Relaxed structures: Ti3Sb

Films of Ti3Sb with (101) faces were cut to different thicknesses. Each has the bulk's composition, and bare surfaces. The in-plane lattice was held at the bulk's, and all atoms relaxed.

The (101) surface of Ti3Sb (I4/mcm), 4.6 Å film, relaxed in r2SCAN:
16
Lattice="7.898 -0.0035 0 -0.8664 7.8503 0 0 0 16.9317" pbc="T T F"
Sb 5.128 4.54 6.851
Ti 1.065 2.69 7.048
Sb 1.809 7.797 7.07
Ti 6.561 1.71 7.183
Ti -0.41 6.025 7.353
Ti 2.361 4.842 7.485
Ti 3.904 2.375 8.102
Ti 4.425 7.234 8.077
Ti 0.541 0.715 8.83
Ti 7.052 3.704 8.855
Ti 1.217 6.099 9.446
Ti 3.988 4.916 9.579
Ti 5.782 1.377 9.749
Ti 3.38 0.401 9.884
Sb 1.769 3.144 9.862
Sb 6.349 6.398 10.08

The (101) surface of Ti3Sb (I4/mcm), 4.6 Å film, relaxed in PBEsol:
16
Lattice="7.8259 0 0 -0.855 7.779 0 0 0 16.9317" pbc="T T F"
Sb 5.09 4.478 6.858
Ti 1.052 2.686 7.073
Sb 1.773 7.718 7.089
Ti 6.496 1.697 7.194
Ti -0.429 5.962 7.399
Ti 2.355 4.82 7.48
Ti 3.869 2.327 8.098
Ti 4.38 7.175 8.068
Ti 0.537 0.738 8.833
Ti 6.997 3.669 8.863
Ti 3.98 4.881 9.533
Ti 1.196 6.024 9.452
Ti 5.736 1.367 9.738
Sb 1.778 3.125 9.843
Ti 3.354 0.379 9.859
Sb 6.286 6.366 10.074

The (101) surface of Ti3Sb (I4/mcm), 7.0 Å film, relaxed in r2SCAN:
24
Lattice="7.898 -0.0035 0 -0.8664 7.8503 0 0 0 19.2497" pbc="T T F"
Ti 1.205 2.044 6.791
Sb 4.904 4.987 6.9
Ti 6.691 1.141 7.128
Ti 2.13 4.774 7.238
Ti -0.632 6.63 7.286
Sb 1.916 7.708 7.554
Ti 4.032 2.402 7.718
Ti 7.209 3.723 8.051
Ti 4.379 7.32 8.796
Sb 1.725 3.172 9.343
Ti 0.337 0.72 9.358
Ti 5.773 1.968 9.625
Ti 1.368 5.869 9.625
Ti 4.26 4.278 9.892
Sb 6.546 5.925 9.906
Ti 3.348 1.17 10.454
Ti 7.361 3.586 11.199
Ti 6.395 0.284 11.532
Sb 3.136 6.615 11.696
Ti 2.343 3.964 11.964
Ti 0.197 6.506 12.011
Ti 4.851 2.789 12.122
Sb 0.971 1.436 12.349
Ti 5.482 5.285 12.459

The (101) surface of Ti3Sb (I4/mcm), 7.0 Å film, relaxed in PBEsol:
24
Lattice="7.8259 0 0 -0.855 7.779 0 0 0 19.2497" pbc="T T F"
Ti 1.204 2.047 6.814
Sb 4.84 4.977 6.947
Ti 6.613 1.112 7.145
Ti 2.084 4.742 7.26
Ti -0.611 6.559 7.321
Sb 1.912 7.652 7.581
Ti 4.016 2.392 7.724
Ti 7.134 3.682 8.046
Ti 4.342 7.265 8.821
Sb 1.696 3.133 9.346
Ti 0.33 0.699 9.355
Ti 5.73 1.962 9.625
Ti 1.358 5.817 9.625
Ti 4.209 4.236 9.895
Sb 6.48 5.859 9.903
Ti 3.327 1.162 10.428
Ti 7.286 3.546 11.203
Ti 6.345 0.305 11.525
Sb 3.122 6.567 11.668
Ti 2.312 3.94 11.928
Ti 0.211 6.42 11.989
Ti 4.789 2.747 12.104
Sb 0.998 1.407 12.303
Ti 5.454 5.252 12.436

The (101) surface of Ti3Sb (I4/mcm), 11.6 Å film, relaxed in r2SCAN:
40
Lattice="7.898 -0.0035 0 -0.8664 7.8503 0 0 0 23.8858" pbc="T T F"
Ti 1.26 2.06 6.786
Sb 4.975 4.958 6.872
Ti 6.769 1.134 7.114
Ti 2.192 4.69 7.252
Ti -0.62 6.596 7.344
Sb 1.954 7.687 7.472
Ti 4.003 2.392 7.664
Ti 7.282 3.729 8.065
Ti 4.44 7.232 8.736
Ti 0.362 0.717 9.355
Sb 1.765 3.163 9.441
Ti 5.78 1.918 9.484
Ti 1.353 5.871 9.473
Ti 4.327 4.292 9.756
Sb 6.56 5.963 10.093
Ti 3.282 1.056 10.432
Ti 7.321 3.458 11.162
Sb 3.199 6.45 11.461
Ti 6.278 0.367 11.679
Ti 4.861 2.686 11.943
Ti 0.527 6.667 11.943
Ti 2.4 3.842 12.207
Sb 0.886 1.449 12.425
Ti 5.36 5.216 12.724
Ti 3.413 0.939 13.453
Sb 0.034 4.736 13.792
Ti 6.515 2.331 14.13
Ti 3.996 3.516 14.402
Ti -0.354 7.402 14.412
Sb 4.806 7.511 14.445
Ti 2.528 5.849 14.531
Ti 1.527 2.769 15.15
Ti 5.632 5.207 15.821
Ti 4.662 1.801 16.222
Sb 2.251 0.346 16.414
Ti 0.582 5.52 16.542
Ti 7.145 0.253 16.634
Ti 3.109 4.414 16.772
Sb 7.107 3.048 17.014
Ti 3.766 6.889 17.1

The (101) surface of Ti3Sb (I4/mcm), 11.6 Å film, relaxed in PBEsol:
40
Lattice="7.8259 0 0 -0.855 7.779 0 0 0 23.8858" pbc="T T F"
Ti 1.26 2.077 6.844
Sb 4.92 4.946 6.93
Ti 6.681 1.103 7.158
Ti 2.165 4.687 7.308
Ti -0.601 6.537 7.403
Sb 1.944 7.638 7.512
Ti 3.978 2.392 7.694
Ti 7.199 3.677 8.096
Ti 4.384 7.18 8.781
Ti 0.348 0.713 9.382
Ti 5.718 1.907 9.518
Sb 1.735 3.141 9.464
Ti 1.334 5.835 9.504
Ti 4.273 4.256 9.772
Sb 6.484 5.908 10.105
Ti 3.238 1.042 10.43
Ti 7.248 3.443 11.179
Sb 3.176 6.401 11.478
Ti 6.227 0.361 11.698
Ti 4.809 2.654 11.943
Ti 0.517 6.598 11.943
Ti 2.374 3.814 12.187
Sb 0.885 1.441 12.407
Ti 5.326 5.165 12.707
Ti 3.378 0.917 13.456
Sb 0.035 4.675 13.781
Ti 6.459 2.296 14.114
Ti 3.966 3.476 14.367
Ti -0.331 7.327 14.382
Sb 4.773 7.431 14.421
Ti 2.511 5.788 14.504
Ti 1.528 2.726 15.105
Ti 5.564 5.141 15.789
Ti 4.639 1.8 16.192
Sb 2.249 0.351 16.373
Ti 0.578 5.48 16.483
Ti 7.119 0.249 16.578
Ti 3.062 4.346 16.727
Sb 7.074 3.015 16.956
Ti 3.767 6.843 17.042
